Relaxed structures: Ag12Zn3Ga

One point defect at a time was put into Ag12Zn3Ga: Ag-on-Zn antisite (site 1 of 2); Zn-on-Ag antisite (site 1 of 5); C interstitial. The perfect cell has 32 atoms. Its lattice was held, and the atoms relaxed.

A neutral Ag-on-Zn antisite (site 1 of 2) in Ag12Zn3Ga (P4/mmm), 32-atom cell, relaxed in r2SCAN:
{"group": "I4/mmm", "cell": {"a": 5.782, "c": 31.766}, "sites": [["Ag", "2a", 0, 0, 0], ["Ag", "4c", 0, 0.5, 0], ["Ag", "4d", 0, 0.5, 0.25], ["Ag", "8g", 0, 0.5, 0.125], ["Ag", "16m", 0.2476, 0.2476, 0.4368], ["Ag", "16m", 0.2499, 0.2499, 0.187], ["Ga", "4e", 0, 0, 0.2499], ["Zn", "2b", 0, 0, 0.5], ["Zn", "4e", 0, 0, 0.1244], ["Zn", "4e", 0, 0, 0.3748]]}

A neutral Ag-on-Zn antisite (site 1 of 2) in Ag12Zn3Ga (P4/mmm), 32-atom cell, relaxed in PBEsol:
{"group": "I4/mmm", "cell": {"a": 5.71, "c": 31.588}, "sites": [["Ag", "2a", 0, 0, 0], ["Ag", "4c", 0, 0.5, 0], ["Ag", "4d", 0, 0.5, 0.25], ["Ag", "8g", 0, 0.5, 0.125], ["Ag", "16m", 0.2479, 0.2479, 0.4368], ["Ag", "16m", 0.25, 0.25, 0.3129], ["Ga", "4e", 0, 0, 0.2499], ["Zn", "2b", 0, 0, 0.5], ["Zn", "4e", 0, 0, 0.1244], ["Zn", "4e", 0, 0, 0.375]]}

A neutral Zn-on-Ag antisite (site 1 of 5) in Ag12Zn3Ga (P4/mmm), 32-atom cell, relaxed in r2SCAN:
{"group": "I4/mmm", "cell": {"a": 5.782, "c": 31.766}, "sites": [["Ag", "2b", 0, 0, 0.5], ["Ag", "4e", 0, 0, 0.1243], ["Ag", "4e", 0, 0, 0.2498], ["Ag", "4e", 0, 0, 0.377], ["Ag", "16m", 0.2473, 0.2473, 0.0606], ["Ag", "16m", 0.2494, 0.2494, 0.3138], ["Ga", "4d", 0, 0.5, 0.25], ["Zn", "2a", 0, 0, 0], ["Zn", "4c", 0, 0.5, 0], ["Zn", "8g", 0, 0.5, 0.1235]]}

A neutral Zn-on-Ag antisite (site 1 of 5) in Ag12Zn3Ga (P4/mmm), 32-atom cell, relaxed in PBEsol:
{"group": "I4/mmm", "cell": {"a": 5.71, "c": 31.588}, "sites": [["Ag", "2b", 0, 0, 0.5], ["Ag", "4e", 0, 0, 0.1243], ["Ag", "4e", 0, 0, 0.2499], ["Ag", "4e", 0, 0, 0.3766], ["Ag", "16m", 0.2476, 0.2476, 0.0608], ["Ag", "16m", 0.2495, 0.2495, 0.3136], ["Ga", "4d", 0, 0.5, 0.25], ["Zn", "2a", 0, 0, 0], ["Zn", "4c", 0, 0.5, 0], ["Zn", "8g", 0, 0.5, 0.1237]]}

A neutral C interstitial in Ag12Zn3Ga (P4/mmm), 32-atom cell, relaxed in r2SCAN:
{"group": "Fmmm", "cell": {"a": 8.178, "b": 8.178, "c": 31.766}, "sites": [["Ag", "8c", 0, 0.25, 0.25], ["Ag", "8h", 0, 0.2224, 0], ["Ag", "8i", 0, 0, 0.0672], ["Ag", "8i", 0, 0, 0.1893], ["Ag", "8i", 0, 0, 0.3116], ["Ag", "8i", 0, 0, 0.4294], ["Ag", "16j", 0.25, 0.25, 0.0647], ["Ag", "16j", 0.25, 0.25, 0.1893], ["Ag", "16m", 0, 0.2468, 0.128], ["C", "4b", 0, 0, 0.5], ["Ga", "8g", 0.2456, 0, 0.5], ["Zn", "8d", 0.25, 0, 0.25], ["Zn", "16n", 0.248, 0, 0.1276]]}

A neutral C interstitial in Ag12Zn3Ga (P4/mmm), 32-atom cell, relaxed in PBEsol:
{"group": "Fmmm", "cell": {"a": 8.076, "b": 8.076, "c": 31.588}, "sites": [["Ag", "8c", 0, 0.25, 0.25], ["Ag", "8h", 0, 0.2254, 0], ["Ag", "8i", 0, 0, 0.0668], ["Ag", "8i", 0, 0, 0.1891], ["Ag", "8i", 0, 0, 0.3116], ["Ag", "8i", 0, 0, 0.4304], ["Ag", "16j", 0.25, 0.25, 0.0645], ["Ag", "16j", 0.25, 0.25, 0.1892], ["Ag", "16m", 0, 0.2476, 0.1278], ["C", "4b", 0, 0, 0.5], ["Ga", "8g", 0.25, 0, 0], ["Zn", "8d", 0.25, 0, 0.25], ["Zn", "16n", 0.2484, 0, 0.1274]]}
